Relaxed structures: Ba9SrCa2

One point defect at a time was put into Ba9SrCa2: Ba-on-Ca antisite; Ca-on-Ba antisite (site 1 of 4); Sr-on-Ba antisite (site 2 of 4). The perfect cell has 24 atoms. Its lattice was held, and the atoms relaxed.

A neutral Ba-on-Ca antisite in Ba9SrCa2 (P4/mmm), 24-atom cell, relaxed in r2SCAN (VASP):
{"group": "I4mm", "cell": {"a": 9.801, "c": 29.992}, "sites": [["Ba", "2a", 0, 0, 0.3319], ["Ba", "4b", 0, 0.5, 0.0007], ["Ba", "4b", 0, 0.5, 0.1667], ["Ba", "4b", 0, 0.5, 0.3326], ["Ba", "8c", 0.2461, 0.2461, 0.7481], ["Ba", "8c", 0.2471, 0.2471, 0.916], ["Ba", "8c", 0.2498, 0.2498, 0.0859], ["Ca", "2a", 0, 0, 0.1683], ["Ca", "2a", 0, 0, 0.6657], ["Ca", "2a", 0, 0, 0.833], ["Sr", "2a", 0, 0, 0.0012], ["Sr", "2a", 0, 0, 0.4999]]}

A neutral Ba-on-Ca antisite in Ba9SrCa2 (P4/mmm), 24-atom cell, relaxed in PBEsol (VASP):
{"group": "I4mm", "cell": {"a": 9.487, "c": 28.83}, "sites": [["Ba", "2a", 0, 0, 0.332], ["Ba", "4b", 0, 0.5, 0.0009], ["Ba", "4b", 0, 0.5, 0.1667], ["Ba", "4b", 0, 0.5, 0.3324], ["Ba", "8c", 0.2461, 0.2461, 0.7482], ["Ba", "8c", 0.2466, 0.2466, 0.9159], ["Ba", "8c", 0.25, 0.25, 0.5859], ["Ca", "2a", 0, 0, 0.1682], ["Ca", "2a", 0, 0, 0.666], ["Ca", "2a", 0, 0, 0.8326], ["Sr", "2a", 0, 0, 0.0014], ["Sr", "2a", 0, 0, 0.4997]]}

A neutral Ca-on-Ba antisite (site 1 of 4) in Ba9SrCa2 (P4/mmm), 24-atom cell, relaxed in r2SCAN (VASP):
{"group": "I4/mmm", "cell": {"a": 9.801, "c": 29.992}, "sites": [["Ba", "2b", 0, 0, 0.5], ["Ba", "4e", 0, 0, 0.1669], ["Ba", "4e", 0, 0, 0.3337], ["Ba", "8f", 0.25, 0.25, 0.25], ["Ba", "16m", 0.2457, 0.2457, 0.0847], ["Ca", "2a", 0, 0, 0], ["Ca", "8g", 0, 0.5, 0.1666], ["Sr", "4c", 0, 0.5, 0]]}

A neutral Ca-on-Ba antisite (site 1 of 4) in Ba9SrCa2 (P4/mmm), 24-atom cell, relaxed in PBEsol (VASP):
{"group": "I4/mmm", "cell": {"a": 9.487, "c": 28.83}, "sites": [["Ba", "2b", 0, 0, 0.5], ["Ba", "4e", 0, 0, 0.1674], ["Ba", "4e", 0, 0, 0.3336], ["Ba", "8f", 0.25, 0.25, 0.25], ["Ba", "16m", 0.2457, 0.2457, 0.0847], ["Ca", "2a", 0, 0, 0], ["Ca", "8g", 0, 0.5, 0.1668], ["Sr", "4c", 0, 0.5, 0]]}

A neutral Sr-on-Ba antisite (site 2 of 4) in Ba9SrCa2 (P4/mmm), 24-atom cell, relaxed in r2SCAN (VASP):
{"group": "Fmmm", "cell": {"a": 13.861, "b": 13.861, "c": 29.992}, "sites": [["Ba", "4a", 0, 0, 0], ["Ba", "8d", 0.25, 0, 0.25], ["Ba", "8e", 0.25, 0.25, 0], ["Ba", "8i", 0, 0, 0.1632], ["Ba", "8i", 0, 0, 0.3371], ["Ba", "16j", 0.25, 0.25, 0.1636], ["Ba", "16n", 0.2495, 0, 0.4181], ["Ca", "16m", 0, 0.248, 0.419], ["Sr", "4b", 0, 0, 0.5], ["Sr", "8c", 0, 0.25, 0.25]]}

A neutral Sr-on-Ba antisite (site 2 of 4) in Ba9SrCa2 (P4/mmm), 24-atom cell, relaxed in PBEsol (VASP):
{"group": "Fmmm", "cell": {"a": 13.417, "b": 13.417, "c": 28.83}, "sites": [["Ba", "4a", 0, 0, 0], ["Ba", "8d", 0.25, 0, 0.25], ["Ba", "8e", 0.25, 0.25, 0], ["Ba", "8i", 0, 0, 0.1635], ["Ba", "8i", 0, 0, 0.3368], ["Ba", "16j", 0.25, 0.25, 0.1637], ["Ba", "16n", 0.2496, 0, 0.4182], ["Ca", "16m", 0, 0.2484, 0.4186], ["Sr", "4b", 0, 0, 0.5], ["Sr", "8c", 0, 0.25, 0.25]]}
